Computed properties of Sc4O3 (I4/mmm)

Sc4O3 was derived from Y4N3 (I4/mmm) by replacing N by O, then replacing Y by Sc.

We optimised the atoms and lattice with plane-wave r2SCAN in VASP, keeping the symmetry. For comparison we relaxed it with PBEsol (VASP) and the machine-learned potential MACE-MPA-0.

Computing times, on virtual CPUs of a shared Intel Xeon server
Method | k-points | One run
r2SCAN (VASP) | 9×9×9 | 6.4 min on 1 CPU
PBEsol (VASP) | 9×9×9 | 3.7 min on 1 CPU
revTPSS (VASP) | 9×9×9 | 6 min on 2 CPUs
OFR2 (VASP) | 9×9×9 | 1.7 min on 2 CPUs
MACE-MPA-0 | n/a | under 1 s on 1 CPU
One run is the wall time to compute the 7-atom cell from scratch, at fixed geometry with those k-points, plus any analysis of its bands, orbitals and charges, which differs between methods.

The density of states is a broadened average over interpolated bands, and can be 20% or more from the value at the Fermi level itself.

The crystal is tetragonal (I4/mmm). Its primitive cell in extended XYZ format, in Å:
7
Lattice="2.2137 2.2137 4.6055 2.2137 -2.2137 4.6055 4.4273 0 0" pbc="T T T"
O 0 0 0
O 6.641 0 6.908
O 2.214 0 2.303
Sc 2.214 0 4.605
Sc 2.214 0 0
Sc 4.427 0 2.207
Sc 4.427 0 7.004

At 0 K, MACE-MPA-0 finds no imaginary vibration in a supercell of 56 atoms.

Property | Method and value
Formation energy (eV/atom) | r2SCAN gives −2.706, PBEsol gives −2.647, MACE-MPA-0 gives −2.628
Volume per atom (Å³) | r2SCAN gives 12.90, PBEsol gives 12.54, MACE-MPA-0 gives 13.18
Bulk modulus (GPa) | MACE-MPA-0 gives 162
Density of states at E_F (states/eV per atom) | r2SCAN gives 0.64, PBEsol gives 0.64

It has no band gap in r2SCAN, and the states at the Fermi level are mainly Sc d. r2SCAN in the program GPAW has no result, as it didn't converge within the allowed steps.